Relaxed structures: AgCuSe

Shear strain was applied to AgCuSe between [001] and [100]. The strain is the decrease of the right angle between them, in hundredths of a radian. Indices refer to the conventional cell of the ordered crystal (Cmcm). Only the atoms relaxed in the strained cells.

AgCuSe (Cmcm), relaxed in r2SCAN (VASP):
{"group": "Cmcm", "cell": {"a": 4.078, "b": 7.252, "c": 8.136}, "sites": [["Ag", "4a", 0, 0, 0], ["Cu", "4c", 0, 0.4553, 0.75], ["Se", "4c", 0, 0.214, 0.25]]}

AgCuSe (Cmcm), relaxed in PBEsol+U (VASP):
{"group": "Cmcm", "cell": {"a": 4.069, "b": 7.208, "c": 7.837}, "sites": [["Ag", "4a", 0, 0, 0], ["Cu", "4c", 0, 0.4476, 0.75], ["Se", "4c", 0, 0.2205, 0.25]]}

AgCuSe (Cmcm), +1.8% shear strain between [001] and [100], relaxed in r2SCAN (VASP):
{"group": "C2/c", "cell": {"a": 4.077, "b": 7.254, "c": 8.143, "beta": 91.03}, "sites": [["Ag", "4a", 0, 0, 0], ["Cu", "4e", 0, 0.4556, 0.25], ["Se", "4e", 0, 0.2138, 0.75]]}

AgCuSe (Cmcm), +1.8% shear strain between [001] and [100], relaxed in PBEsol (GPAW):
{"group": "C2/c", "cell": {"a": 4.044, "b": 7.264, "c": 7.859, "beta": 91.03}, "sites": [["Ag", "4a", 0, 0, 0], ["Cu", "4e", 0, 0.4507, 0.25], ["Se", "4e", 0, 0.2203, 0.75]]}

AgCuSe (Cmcm), +1.8% shear strain between [001] and [100], relaxed in PBEsol+U (VASP):
{"group": "C2/c", "cell": {"a": 4.069, "b": 7.207, "c": 7.837, "beta": 91.03}, "sites": [["Ag", "4a", 0, 0, 0], ["Cu", "4e", 0, 0.4474, 0.25], ["Se", "4e", 0, 0.2206, 0.75]]}

AgCuSe (Cmcm), +3.6% shear strain between [001] and [100], relaxed in r2SCAN (VASP):
{"group": "C2/c", "cell": {"a": 4.077, "b": 7.254, "c": 8.143, "beta": 92.06}, "sites": [["Ag", "4a", 0, 0, 0], ["Cu", "4e", 0, 0.4554, 0.25], ["Se", "4e", 0, 0.2138, 0.75]]}

AgCuSe (Cmcm), +3.6% shear strain between [001] and [100], relaxed in PBEsol (GPAW):
{"group": "C2/c", "cell": {"a": 4.044, "b": 7.264, "c": 7.86, "beta": 92.06}, "sites": [["Ag", "4a", 0, 0, 0], ["Cu", "4e", 0, 0.4506, 0.25], ["Se", "4e", 0, 0.2204, 0.75]]}

AgCuSe (Cmcm), +3.6% shear strain between [001] and [100], relaxed in PBEsol+U (VASP):
{"group": "C2/c", "cell": {"a": 4.07, "b": 7.207, "c": 7.838, "beta": 92.06}, "sites": [["Ag", "4a", 0, 0, 0], ["Cu", "4e", 0, 0.4474, 0.25], ["Se", "4e", 0, 0.2206, 0.75]]}

AgCuSe (Cmcm), +5.4% shear strain between [001] and [100], relaxed in r2SCAN (VASP):
{"group": "C2/c", "cell": {"a": 4.078, "b": 7.254, "c": 8.145, "beta": 93.09}, "sites": [["Ag", "4a", 0, 0, 0], ["Cu", "4e", 0, 0.4552, 0.25], ["Se", "4e", 0, 0.2139, 0.75]]}

AgCuSe (Cmcm), +5.4% shear strain between [001] and [100], relaxed in PBEsol (GPAW):
{"group": "C2/c", "cell": {"a": 4.045, "b": 7.264, "c": 7.861, "beta": 93.09}, "sites": [["Ag", "4a", 0, 0, 0], ["Cu", "4e", 0, 0.4503, 0.25], ["Se", "4e", 0, 0.2205, 0.75]]}

AgCuSe (Cmcm), +5.4% shear strain between [001] and [100], relaxed in PBEsol+U (VASP):
{"group": "C2/c", "cell": {"a": 4.07, "b": 7.207, "c": 7.84, "beta": 93.09}, "sites": [["Ag", "4a", 0, 0, 0], ["Cu", "4e", 0, 0.4471, 0.25], ["Se", "4e", 0, 0.2208, 0.75]]}
